Relaxed structures from a DFT study of Nb on Si's site in ZrSiO4 (I41/amd)

They can include metastable forms and reference structures, such as a clean host or a free molecule. Learned potentials proposed many of the starting structures, and made any amorphous part.

A periodic cell (NbO168Si41Zr42, atomic moments summing to 0.8 μB), relaxed in r2SCAN:
252
Lattice="-13.2452 0 5.988 -6.6226 -13.2452 0 3.3113 3.3113 14.9701" pbc="T T T"
O -4.533 -8.271 0.307
Si -3.308 -4.967 0.747
O -6.486 -12.908 0.938
O -6.765 -10.269 0.931
O -9.9 -12.799 1.843
O -3.315 -6.189 1.818
O -3.303 -3.745 1.818
Nb -6.629 -11.587 2.244
Si -6.62 -4.951 2.245
Zr -3.297 -1.647 2.247
O -5.415 -8.312 2.647
O -1.206 -1.622 2.649
O -7.846 -8.305 2.673
O -5.391 -1.645 2.675
O -12.05 -11.587 3.325
O -7.838 -4.961 3.317
O -5.399 -4.958 3.314
O -7.945 -11.446 3.559
Si -6.619 -8.285 3.739
Zr -9.93 -4.969 3.74
Zr -3.31 -4.966 3.738
Si -6.613 -1.652 3.745
Zr -9.987 -11.583 3.815
O -9.976 -9.49 4.181
O -9.928 -7.056 4.171
O -3.325 -7.06 4.165
O -9.915 -2.877 4.156
O -3.296 -2.872 4.166
O -3.314 -0.434 4.184
O -13.249 -9.507 4.818
O -6.581 -9.494 4.833
O -13.244 -7.072 4.815
O -6.619 -7.056 4.802
O -6.615 -2.874 4.813
O -6.622 -0.434 4.819
O -0.041 -0.441 4.833
Zr -13.271 -11.594 5.249
Si -9.942 -8.271 5.248
Zr -13.242 -4.996 5.237
Zr -6.623 -4.965 5.234
Si -9.924 -1.661 5.233
Si -3.309 -1.659 5.247
Zr -6.627 -11.59 5.344
O -17.78 -11.548 5.646
O -15.347 -11.587 5.679
O -11.185 -11.588 5.695
O -11.152 -4.969 5.663
O -8.713 -4.964 5.662
O -4.531 -4.963 5.658
O -2.09 -4.965 5.658
O -8.739 -11.604 5.765
O -15.341 -8.293 6.313
O -11.157 -8.267 6.325
O -8.716 -8.286 6.314
O -4.527 -8.275 6.324
O -11.143 -1.698 6.299
O -4.533 -1.661 6.314
O -2.096 -1.659 6.326
O -8.708 -1.65 6.309
Si -16.576 -11.587 6.743
Zr -13.249 -8.288 6.742
Zr -6.622 -8.271 6.735
Si -9.932 -4.965 6.735
Si -3.31 -4.964 6.728
Zr -13.233 -1.708 6.669
Zr -6.623 -1.66 6.74
Si -9.975 -11.591 6.785
O -13.25 -10.375 7.171
O -6.63 -10.364 7.195
O -13.248 -6.206 7.163
O -6.628 -6.187 7.152
O -13.242 -3.773 7.158
O -6.628 -3.749 7.155
O -6.626 0.432 7.171
O -0.001 0.43 7.195
O -16.601 -10.38 7.831
O -9.973 -10.365 7.845
O -9.932 -6.185 7.808
O -3.309 -6.183 7.797
O -9.932 -3.747 7.81
O -3.313 -3.746 7.802
O -9.966 0.432 7.807
O -3.358 0.433 7.848
Si -13.24 -11.595 8.242
Zr -16.567 -8.286 8.232
Zr -9.939 -8.274 8.243
Zr -3.31 -8.274 8.229
Si -13.244 -4.986 8.233
Si -6.628 -4.968 8.226
Zr -9.936 -1.654 8.233
Zr -3.314 -1.653 8.24
Si -0.001 1.656 8.261
O -14.474 -8.29 8.663
O -12.032 -8.283 8.665
O -7.846 -8.274 8.658
O -5.405 -8.274 8.658
O -7.844 -1.659 8.657
O -5.406 -1.658 8.66
O -1.218 -1.658 8.659
O -12.021 -1.634 8.662
O -14.453 -11.594 9.316
O -12.026 -11.59 9.32
O -14.465 -4.977 9.303
O -12.025 -4.979 9.305
O -7.844 -4.969 9.302
O -5.406 -4.97 9.292
O -1.225 1.653 9.321
O 1.229 1.659 9.31
O -18.557 -11.732 9.545
Si -13.253 -8.284 9.734
Si -6.626 -8.277 9.73
Zr -9.934 -4.965 9.728
Zr -3.31 -4.954 9.705
Si -6.626 -1.655 9.731
Si 0.003 -1.656 9.729
Si -13.246 -1.65 9.728
Zr -16.513 -11.597 9.801
Zr -3.316 1.66 9.752
O -3.312 -7.048 10.136
O -3.312 -2.863 10.143
O -16.555 -9.499 10.17
O -9.93 -9.493 10.17
O -9.936 -7.055 10.157
O -9.939 -2.88 10.158
O -9.894 -0.445 10.167
O -3.307 -0.429 10.166
O -13.247 -9.501 10.81
O -6.627 -9.498 10.801
O -13.252 -7.062 10.803
O -6.628 -7.058 10.802
O -13.247 -2.879 10.791
O -6.628 -2.876 10.8
O -6.624 -0.438 10.806
O 0.003 -0.437 10.802
Si -16.558 -8.274 11.232
Si -9.935 -8.27 11.234
Si -3.316 -8.273 11.196
Zr -13.243 -4.97 11.222
Zr -6.624 -4.966 11.217
Si -9.928 -1.664 11.234
Si -3.309 -1.652 11.227
Zr -6.603 1.653 11.235
Zr 0.003 1.653 11.229
O -8.715 -4.971 11.649
O -4.533 -4.924 11.613
O -2.085 -4.917 11.608
O -15.308 -11.593 11.679
O -11.153 -4.969 11.65
O -4.522 1.661 11.663
O -2.086 1.661 11.661
O -17.757 -11.578 11.752
O -15.335 -8.272 12.3
O -11.154 -8.272 12.305
O -8.715 -8.269 12.306
O -4.541 -8.27 12.263
O -8.712 -1.669 12.31
O -4.529 -1.651 12.298
O -2.088 -1.653 12.298
O -11.153 -1.648 12.301
Zr -13.244 -8.278 12.726
Zr -6.632 -8.281 12.725
Si -9.934 -4.97 12.722
Si -3.306 -4.926 12.673
Zr -13.248 -1.663 12.723
Zr -6.621 -1.66 12.725
Zr 0.004 -1.658 12.722
Si -3.301 1.666 12.733
Si -9.894 1.656 12.767
O -6.619 -10.375 13.137
O -13.237 -6.187 13.143
O -6.613 -6.189 13.147
O -13.238 -3.748 13.141
O -6.633 -3.75 13.136
O 0 0.432 13.148
O -13.229 -10.371 13.155
O -6.606 0.433 13.154
O -3.296 -6.163 13.693
O -16.505 -10.367 13.828
O -9.925 -10.361 13.803
O -9.932 -6.188 13.796
O -9.934 -3.751 13.794
O -3.309 -3.719 13.768
O -9.89 0.43 13.828
O -3.301 0.445 13.801
Zr -3.316 -8.276 14.115
Zr -9.936 -8.273 14.227
Si -13.238 -4.968 14.213
Si -6.629 -4.963 14.214
Zr -9.928 -1.666 14.228
Zr -3.308 -1.634 14.219
Si -6.604 1.654 14.225
Si 0.004 1.655 14.216
O -14.463 -8.276 14.643
O -12.025 -8.278 14.648
O -5.409 -8.32 14.629
O -12.022 -1.66 14.645
O -7.835 -1.669 14.648
O -5.397 -1.659 14.644
O -1.217 -1.65 14.645
O -7.846 -8.281 14.659
O -14.461 -4.965 15.277
O -12.021 -4.967 15.289
O -7.845 -4.974 15.29
O -5.41 -4.927 15.281
O 1.227 1.649 15.28
O -7.821 1.652 15.297
O -5.385 1.655 15.297
O -1.21 1.67 15.295
Zr -3.318 -4.915 15.645
Si -13.246 -8.279 15.718
Si -6.617 -8.282 15.722
Zr -9.931 -4.971 15.717
Si -6.615 -1.662 15.718
Zr -9.917 1.643 15.72
Zr -3.3 1.665 15.726
O -16.56 -9.503 16.137
O -9.94 -9.495 16.149
O -9.944 -7.058 16.147
O -9.931 -2.889 16.142
O -3.31 -2.852 16.138
O -9.929 -0.455 16.142
O -3.306 -0.418 16.147
O -13.246 -9.499 16.789
O -13.248 -7.058 16.786
O -6.598 -7.056 16.788
O -13.239 -2.875 16.789
O -6.616 -2.879 16.794
O -6.614 -0.441 16.788
Si -9.951 -8.276 17.22
Zr -13.24 -4.965 17.204
Zr -6.619 -4.971 17.216
Si -9.93 -1.671 17.215
Zr -6.609 1.652 17.21
O -11.15 -4.972 17.639
O -8.712 -4.974 17.64
O -11.153 1.604 17.61
O -8.704 1.611 17.613
O -4.52 1.663 17.643
O -15.336 -8.275 18.251
O -11.171 -8.278 18.291
O -11.15 -1.672 18.287
O -8.71 -1.674 18.286
Zr -13.25 -8.274 18.711
Si -9.932 -4.979 18.711
Si -9.931 1.613 18.673
O -13.245 -6.182 19.122
O -13.238 -3.745 19.133
O -6.631 2.876 19.137
O -9.945 2.854 19.687
O -9.927 0.404 19.761
Si -13.243 -4.968 20.201
O -12.022 -1.662 20.633

A periodic cell (NbO64Si15Zr16, charge +1), relaxed in HSE06:
96
Lattice="6.6226 -6.6226 5.988 6.6226 6.6226 5.988 -6.6226 -6.6226 5.988" pbc="T T T"
O -1.213 -1.633 2.66
O 1.213 -1.631 2.66
Si 0 -1.65 3.739
Zr 3.399 1.655 3.794
O 3.317 -2.87 4.167
O 3.328 -0.435 4.169
O 0 -2.864 4.816
O -0.001 -0.417 4.805
Zr 0 -4.968 5.24
Si 3.314 -1.653 5.24
O -4.552 -4.969 5.676
O -2.104 -4.967 5.664
O 2.104 -4.968 5.664
O 4.552 -4.967 5.675
O 2.11 1.655 5.725
O 4.549 1.655 5.683
O 2.097 -1.65 6.313
O 4.533 -1.642 6.312
Si -3.318 -4.968 6.741
Si 3.318 -4.968 6.741
Zr 0 -1.673 6.726
Zr 6.623 -1.568 6.686
Zr 6.623 4.879 6.686
Si 3.333 1.655 6.772
O 6.62 -6.291 7.011
O 6.624 -3.644 7.012
O 0 -6.18 7.142
O 0 -3.757 7.141
O 6.623 0.454 7.165
O 6.623 2.857 7.166
O -3.334 -6.181 7.82
O 3.336 -6.18 7.82
O -3.337 -3.756 7.82
O 3.335 -3.755 7.82
O 3.344 0.437 7.839
O 3.345 2.872 7.84
Zr -3.313 -8.277 8.233
Zr 3.314 -8.277 8.234
Si 0 -4.968 8.214
Nb 6.622 -4.968 8.232
Zr 3.313 -1.659 8.234
Si 6.623 1.655 8.254
O -1.217 -8.246 8.628
O 1.218 -8.246 8.629
O -1.218 -1.691 8.629
O 1.218 -1.691 8.628
O 5.41 -1.681 8.648
O 7.835 -1.679 8.648
O -1.202 -4.967 9.302
O 1.202 -4.968 9.302
O 5.411 1.655 9.326
O 7.835 1.654 9.327
O 5.301 -4.968 9.457
O 7.945 -4.972 9.456
Si 0 -8.257 9.696
Si 0 -1.679 9.696
Si 6.623 -1.663 9.727
Zr 3.327 1.655 9.742
Zr 9.918 1.655 9.742
Zr 3.224 -4.968 9.782
O 3.305 -9.493 10.155
O 3.297 -7.057 10.156
O 3.296 -2.878 10.157
O 9.948 -2.878 10.156
O 3.306 -0.442 10.155
O 9.941 -0.442 10.155
O 0 -9.48 10.743
O 0 -0.455 10.742
O 0 -7.041 10.785
O 0 -2.894 10.785
O 6.624 -2.898 10.791
O 6.622 -0.449 10.805
Zr 0 -11.591 11.111
Si 3.309 -8.276 11.228
Zr 0 -4.968 11.228
Si 3.309 -1.659 11.228
Si 9.937 -1.659 11.228
Zr 6.622 -4.968 11.348
O 2.074 -4.968 11.671
O 4.513 -4.968 11.714
O 2.09 -8.263 12.299
O 4.525 -8.273 12.301
O 2.09 -1.671 12.299
O 4.526 -1.663 12.3
O 8.72 -1.662 12.301
O 11.156 -1.672 12.299
Zr 6.623 -1.641 12.714
Si 3.289 -4.968 12.76
O 6.623 -6.19 13.161
O 6.623 -3.746 13.161
O 3.278 -6.186 13.828
O 3.277 -3.75 13.828
Zr 3.309 -8.281 14.222
Si 6.623 -4.968 14.222
O 5.401 -4.967 15.284
O 7.844 -4.967 15.284

A periodic cell (NbO64Si15Zr16, net moment 1 μB), relaxed in HSE06:
96
Lattice="6.6226 -6.6226 5.988 6.6226 6.6226 5.988 -6.6226 -6.6226 5.988" pbc="T T T"
O -1.202 -1.615 2.643
O 1.223 -1.633 2.674
Si -0.001 -1.651 3.736
Zr 3.35 1.643 3.805
O 3.323 -2.882 4.174
O 3.344 -0.449 4.162
O -0.006 -2.877 4.804
O -0.045 -0.448 4.832
Zr 0 -4.971 5.238
Si 3.313 -1.659 5.238
O 4.524 -5.018 5.644
O -4.523 -4.926 5.643
O -2.094 -4.966 5.673
O 2.095 -4.977 5.673
O 4.55 1.649 5.683
O 2.115 1.664 5.761
O 2.09 -1.649 6.302
O 4.522 -1.627 6.314
Si -3.321 -4.97 6.739
Si 3.321 -4.973 6.739
Zr -0.007 -1.676 6.718
Zr 6.615 -1.621 6.671
Zr 6.631 4.923 6.671
Si 3.348 1.656 6.784
O 6.763 -6.282 6.92
O 6.485 -3.661 6.918
O 0.001 -6.181 7.14
O 0 -3.761 7.14
O 6.62 0.441 7.165
O 6.625 2.861 7.164
O -3.339 -6.195 7.802
O 3.357 -6.174 7.833
O -3.357 -3.769 7.832
O 3.34 -3.748 7.801
O 3.353 0.437 7.849
O 3.367 2.879 7.845
Zr -3.314 -8.28 8.232
Zr 3.326 -8.268 8.231
Si 0 -4.971 8.221
Nb 6.622 -4.971 8.233
Zr 3.314 -1.663 8.232
Si 6.623 1.651 8.243
O -1.214 -8.241 8.614
O 1.228 -8.227 8.619
O -1.227 -1.715 8.619
O 1.215 -1.701 8.615
O 7.825 -1.706 8.631
O 5.4 -1.689 8.662
O -1.21 -4.974 9.299
O 1.21 -4.968 9.3
O 5.413 1.653 9.324
O 7.833 1.651 9.324
O 7.934 -5.109 9.545
O 5.311 -4.831 9.546
Si 0.006 -8.246 9.68
Si -0.005 -1.696 9.68
Si 6.625 -1.67 9.724
Zr 9.918 1.643 9.747
Zr 3.328 1.659 9.746
Zr 3.272 -4.963 9.793
O 3.322 -9.484 10.142
O 9.924 -0.458 10.143
O 3.308 -7.057 10.162
O 3.278 -2.871 10.15
O 9.938 -2.886 10.163
O 3.301 -0.439 10.162
O 0.014 -9.479 10.702
O -0.013 -0.464 10.703
O -0.001 -7.045 10.781
O 0.002 -2.898 10.781
O 6.669 -2.871 10.821
O 6.629 -0.443 10.791
Zr 0.001 -11.594 11.126
Si 3.308 -8.279 11.226
Zr 0 -4.971 11.226
Si 3.31 -1.661 11.226
Si 9.938 -1.663 11.226
Zr 6.623 -4.971 11.324
O 2.073 -4.97 11.671
O 4.507 -4.986 11.749
O 2.086 -8.279 12.29
O 4.513 -8.292 12.31
O 2.101 -1.693 12.302
O 4.533 -1.671 12.29
O 11.16 -1.664 12.29
O 8.733 -1.65 12.31
Zr 6.631 -1.644 12.705
Si 3.275 -4.977 12.772
O 6.621 -6.198 13.165
O 6.624 -3.744 13.165
O 3.255 -6.199 13.833
O 3.27 -3.757 13.837
Zr 3.297 -8.298 14.221
Si 6.623 -4.971 14.22
O 5.395 -4.973 15.275
O 7.851 -4.97 15.275

A periodic cell (NbO64Si15Zr16, charge -1, net moment 2 μB), relaxed in HSE06:
96
Lattice="6.6226 -6.6226 5.988 6.6226 6.6226 5.988 -6.6226 -6.6226 5.988" pbc="T T T"
O -1.215 -1.614 2.662
O 1.215 -1.613 2.662
Si 0 -1.644 3.734
Zr 3.318 1.655 3.829
O 3.31 -2.868 4.168
O 3.334 -0.443 4.171
O 0 -2.877 4.797
O -0.001 -0.46 4.846
Zr 0 -4.968 5.24
Si 3.313 -1.655 5.24
O -4.51 -4.968 5.636
O 4.509 -4.967 5.635
O -2.092 -4.968 5.683
O 2.091 -4.968 5.683
O 4.556 1.655 5.694
O 2.122 1.656 5.814
O 2.1 -1.657 6.311
O 4.525 -1.636 6.309
Si -3.324 -4.968 6.747
Si 3.324 -4.968 6.746
Zr 0.001 -1.672 6.714
Zr 6.623 -1.65 6.652
Zr 6.623 4.961 6.652
O 6.619 -6.291 6.838
O 6.623 -3.643 6.838
Si 3.366 1.655 6.805
O 0 -6.176 7.137
O 0 -3.76 7.137
O 6.623 0.442 7.171
O 6.623 2.869 7.171
O -3.354 -6.183 7.818
O 3.355 -6.183 7.818
O -3.355 -3.753 7.818
O 3.354 -3.753 7.818
O 3.381 0.431 7.863
O 3.381 2.879 7.864
Zr -3.325 -8.265 8.235
Zr 3.325 -8.265 8.233
Si 0 -4.968 8.225
Nb 6.624 -4.967 8.234
Zr 3.325 -1.671 8.233
Si 6.623 1.655 8.243
O -1.224 -8.209 8.604
O 1.225 -8.209 8.605
O -1.224 -1.727 8.605
O 1.225 -1.727 8.604
O 5.407 -1.7 8.65
O 7.838 -1.699 8.649
O -1.213 -4.968 9.297
O 1.214 -4.968 9.297
O 5.415 1.655 9.331
O 7.83 1.655 9.331
O 5.299 -4.968 9.63
O 7.947 -4.972 9.63
Si 0 -8.225 9.663
Si 0 -1.711 9.663
Si 6.623 -1.67 9.721
Zr 3.306 -4.968 9.815
Zr 3.326 1.655 9.754
Zr 9.919 1.655 9.755
O 3.312 -9.491 10.157
O 3.291 -7.066 10.159
O 3.29 -2.869 10.158
O 9.954 -2.87 10.158
O 3.312 -0.444 10.157
O 9.934 -0.444 10.157
O 0 -9.468 10.654
O 0.001 -0.467 10.654
O 0 -7.035 10.774
O 0 -2.901 10.775
O 6.624 -2.855 10.832
O 6.622 -0.437 10.785
Zr -0.001 -11.59 11.135
Si 3.31 -8.277 11.228
Zr 0 -4.968 11.228
Si 3.31 -1.658 11.228
Si 9.936 -1.658 11.228
Zr 6.623 -4.969 11.32
O 2.067 -4.968 11.681
O 4.501 -4.968 11.801
O 2.098 -8.258 12.297
O 4.523 -8.28 12.3
O 2.098 -1.677 12.298
O 4.524 -1.656 12.299
O 8.722 -1.655 12.299
O 11.147 -1.678 12.297
Zr 6.623 -1.642 12.702
Si 3.257 -4.968 12.792
O 6.623 -6.204 13.177
O 6.623 -3.732 13.176
O 3.241 -6.192 13.851
O 3.241 -3.744 13.852
Zr 3.298 -8.293 14.223
Si 6.623 -4.968 14.222
O 5.387 -4.968 15.267
O 7.858 -4.967 15.268

A periodic cell (NbO64Si15Zr16, charge +1), relaxed in DD-RSH-CAM:
96
Lattice="6.6226 -6.6226 5.988 6.6226 6.6226 5.988 -6.6226 -6.6226 5.988" pbc="T T T"
O -1.205 -1.633 2.662
O 1.206 -1.632 2.662
Si 0 -1.651 3.74
Zr 3.398 1.655 3.795
O 3.317 -2.862 4.167
O 3.329 -0.442 4.169
O 0 -2.857 4.817
O -0.001 -0.425 4.806
Zr 0 -4.968 5.24
Si 3.315 -1.653 5.24
O -4.543 -4.969 5.675
O -2.111 -4.967 5.663
O 2.111 -4.968 5.663
O 4.543 -4.967 5.675
O 2.118 1.655 5.726
O 4.542 1.655 5.683
O 2.105 -1.651 6.312
O 4.527 -1.64 6.311
Si -3.317 -4.968 6.74
Si 3.317 -4.968 6.74
Zr 0 -1.675 6.727
Zr 6.623 -1.569 6.686
Zr 6.623 4.88 6.686
Si 3.333 1.655 6.772
O 6.621 -6.284 7.012
O 6.624 -3.651 7.013
O 0 -6.172 7.143
O 0 -3.764 7.142
O 6.623 0.46 7.165
O 6.623 2.851 7.166
O -3.334 -6.173 7.818
O 3.335 -6.173 7.818
O -3.336 -3.763 7.819
O 3.335 -3.763 7.819
O 3.343 0.445 7.84
O 3.344 2.865 7.84
Zr -3.313 -8.277 8.233
Zr 3.314 -8.277 8.234
Si 0 -4.968 8.216
Nb 6.622 -4.968 8.232
Zr 3.313 -1.659 8.234
Si 6.623 1.655 8.252
O -1.209 -8.247 8.628
O 1.21 -8.247 8.628
O -1.21 -1.69 8.628
O 1.21 -1.69 8.628
O 5.417 -1.68 8.65
O 7.828 -1.679 8.65
O -1.196 -4.967 9.303
O 1.196 -4.968 9.303
O 5.418 1.655 9.325
O 7.827 1.655 9.326
O 5.308 -4.968 9.455
O 7.938 -4.971 9.455
Si 0 -8.257 9.696
Si 0 -1.679 9.695
Si 6.623 -1.662 9.728
Zr 3.33 1.655 9.742
Zr 9.916 1.655 9.741
Zr 3.225 -4.967 9.783
O 3.306 -9.485 10.155
O 3.295 -7.064 10.157
O 3.295 -2.871 10.157
O 9.95 -2.871 10.157
O 3.306 -0.451 10.155
O 9.94 -0.45 10.156
O 0 -9.473 10.741
O 0 -0.463 10.741
O 0 -7.049 10.785
O 0 -2.887 10.786
O 6.624 -2.89 10.791
O 6.622 -0.457 10.806
Zr 0 -11.591 11.106
Si 3.308 -8.275 11.228
Zr 0 -4.968 11.228
Si 3.308 -1.66 11.228
Si 9.938 -1.66 11.228
Zr 6.622 -4.968 11.353
O 2.081 -4.968 11.671
O 4.505 -4.968 11.715
O 2.096 -8.262 12.299
O 4.517 -8.274 12.301
O 2.096 -1.673 12.299
O 4.518 -1.662 12.3
O 8.728 -1.662 12.301
O 11.149 -1.674 12.299
Zr 6.623 -1.639 12.714
Si 3.289 -4.968 12.761
O 6.623 -6.181 13.16
O 6.623 -3.755 13.16
O 3.279 -6.178 13.828
O 3.278 -3.758 13.828
Zr 3.309 -8.281 14.222
Si 6.623 -4.968 14.222
O 5.411 -4.967 15.285
O 7.835 -4.967 15.285

A periodic cell (NbO64Si15Zr16, net moment 1 μB), relaxed in DD-RSH-CAM:
96
Lattice="6.6226 -6.6226 5.988 6.6226 6.6226 5.988 -6.6226 -6.6226 5.988" pbc="T T T"
O -1.196 -1.616 2.647
O 1.216 -1.631 2.675
Si -0.001 -1.654 3.737
Zr 3.346 1.644 3.811
O 3.321 -2.872 4.173
O 3.341 -0.454 4.163
O -0.005 -2.871 4.805
O -0.037 -0.459 4.832
Zr 0.001 -4.972 5.238
Si 3.314 -1.658 5.238
O 4.513 -5.009 5.644
O -4.512 -4.934 5.644
O -2.099 -4.967 5.672
O 2.1 -4.976 5.671
O 4.543 1.649 5.685
O 2.125 1.663 5.766
O 2.1 -1.651 6.302
O 4.517 -1.63 6.312
Si -3.317 -4.971 6.739
Si 3.318 -4.972 6.739
Zr -0.006 -1.679 6.717
Zr 6.615 -1.625 6.666
Zr 6.63 4.928 6.665
Si 3.349 1.656 6.787
O 6.74 -6.277 6.913
O 6.507 -3.666 6.912
O 0.001 -6.174 7.142
O -0.001 -3.769 7.142
O 6.62 0.447 7.163
O 6.625 2.855 7.163
O -3.34 -6.187 7.801
O 3.355 -6.168 7.829
O -3.355 -3.775 7.829
O 3.341 -3.755 7.801
O 3.365 2.871 7.848
O 3.354 0.443 7.852
Zr -3.315 -8.279 8.232
Zr 3.326 -8.269 8.231
Si 0 -4.971 8.223
Nb 6.622 -4.971 8.235
Zr 3.315 -1.664 8.232
Si 6.623 1.651 8.241
O -1.207 -8.241 8.612
O 1.219 -8.23 8.616
O -1.219 -1.713 8.615
O 1.208 -1.702 8.612
O 7.819 -1.704 8.635
O 5.407 -1.69 8.663
O -1.204 -4.974 9.301
O 1.204 -4.969 9.301
O 5.42 1.653 9.322
O 7.825 1.651 9.322
O 7.93 -5.088 9.552
O 5.315 -4.853 9.553
Si 0.005 -8.245 9.677
Si -0.005 -1.698 9.677
Si 6.624 -1.666 9.725
Zr 9.916 1.644 9.748
Zr 3.33 1.658 9.747
Zr 3.277 -4.963 9.798
O 3.32 -9.477 10.144
O 9.926 -0.465 10.144
O 3.305 -7.064 10.162
O 3.281 -2.866 10.152
O 9.941 -2.879 10.163
O 3.303 -0.448 10.162
O 0.013 -9.469 10.698
O -0.012 -0.474 10.698
O -0.002 -7.051 10.78
O 0.002 -2.892 10.779
O 6.66 -2.861 10.821
O 6.627 -0.448 10.792
Zr 0 -11.594 11.119
Si 3.307 -8.278 11.226
Zr 0 -4.971 11.226
Si 3.309 -1.662 11.226
Si 9.939 -1.664 11.226
Zr 6.623 -4.971 11.329
O 2.08 -4.969 11.672
O 4.498 -4.985 11.754
O 2.093 -8.276 12.29
O 4.506 -8.291 12.308
O 2.106 -1.69 12.301
O 4.524 -1.669 12.291
O 8.74 -1.652 12.308
O 11.154 -1.667 12.29
Zr 6.63 -1.641 12.704
Si 3.274 -4.976 12.775
O 6.622 -6.189 13.163
O 6.624 -3.754 13.163
O 3.258 -6.19 13.836
O 3.27 -3.764 13.84
Zr 3.298 -8.297 14.222
Si 6.623 -4.972 14.221
O 5.404 -4.972 15.276
O 7.842 -4.97 15.276

A periodic cell (NbO64Si15Zr16, charge -1, net moment 2 μB), relaxed in DD-RSH-CAM:
96
Lattice="6.6226 -6.6226 5.988 6.6226 6.6226 5.988 -6.6226 -6.6226 5.988" pbc="T T T"
O -1.209 -1.614 2.665
O 1.209 -1.613 2.665
Si 0 -1.645 3.734
Zr 3.312 1.655 3.834
O 3.31 -2.859 4.169
O 3.333 -0.449 4.172
O 0 -2.871 4.797
O 0 -0.47 4.847
Zr 0 -4.968 5.24
Si 3.313 -1.655 5.24
O -4.498 -4.968 5.634
O 4.498 -4.967 5.633
O -2.097 -4.968 5.683
O 2.097 -4.968 5.683
O 4.549 1.655 5.696
O 2.134 1.655 5.815
O 2.108 -1.657 6.311
O 4.519 -1.635 6.308
Zr 6.623 -1.656 6.646
Zr 6.623 4.966 6.647
Si -3.323 -4.968 6.746
Si 3.323 -4.968 6.746
Zr 0 -1.672 6.713
O 6.621 -6.288 6.83
O 6.623 -3.647 6.83
Si 3.367 1.655 6.807
O 0 -6.168 7.138
O 0 -3.768 7.138
O 6.623 0.448 7.17
O 6.623 2.861 7.17
O -3.354 -6.177 7.815
O 3.355 -6.177 7.815
O -3.354 -3.759 7.815
O 3.354 -3.759 7.815
O 3.381 0.438 7.866
O 3.381 2.871 7.866
Zr -3.327 -8.263 8.233
Zr 3.327 -8.263 8.234
Si 0 -4.968 8.228
Nb 6.623 -4.967 8.234
Zr 3.327 -1.673 8.234
Si 6.623 1.655 8.241
O -1.216 -8.209 8.602
O 1.216 -8.209 8.602
O -1.216 -1.727 8.602
O 1.216 -1.727 8.602
O 5.414 -1.7 8.653
O 7.832 -1.699 8.653
O -1.206 -4.968 9.298
O 1.207 -4.968 9.298
O 5.422 1.655 9.33
O 7.823 1.655 9.33
O 5.303 -4.968 9.638
O 7.943 -4.97 9.638
Si 0 -8.223 9.661
Si 0 -1.712 9.661
Si 6.623 -1.668 9.722
Zr 3.312 -4.968 9.822
Zr 3.327 1.655 9.756
Zr 9.918 1.655 9.755
O 3.313 -9.482 10.157
O 3.291 -7.072 10.16
O 3.29 -2.864 10.16
O 9.955 -2.864 10.16
O 3.313 -0.453 10.157
O 9.933 -0.453 10.157
O 0 -9.457 10.653
O 0.001 -0.478 10.653
O 0 -7.041 10.772
O 0 -2.894 10.772
O 6.623 -2.844 10.834
O 6.623 -0.442 10.785
Zr 0 -11.59 11.137
Si 3.31 -8.277 11.228
Zr 0 -4.968 11.228
Si 3.31 -1.658 11.228
Si 9.936 -1.658 11.228
Zr 6.623 -4.968 11.32
O 2.074 -4.968 11.684
O 4.49 -4.968 11.803
O 2.104 -8.258 12.295
O 4.515 -8.28 12.299
O 2.104 -1.677 12.296
O 4.515 -1.655 12.299
O 8.731 -1.655 12.299
O 11.141 -1.678 12.296
Zr 6.623 -1.641 12.7
Si 3.256 -4.968 12.795
O 6.623 -6.193 13.174
O 6.623 -3.743 13.174
O 3.241 -6.184 13.854
O 3.242 -3.751 13.854
Zr 3.296 -8.295 14.222
Si 6.623 -4.968 14.222
O 5.398 -4.968 15.27
O 7.848 -4.967 15.27
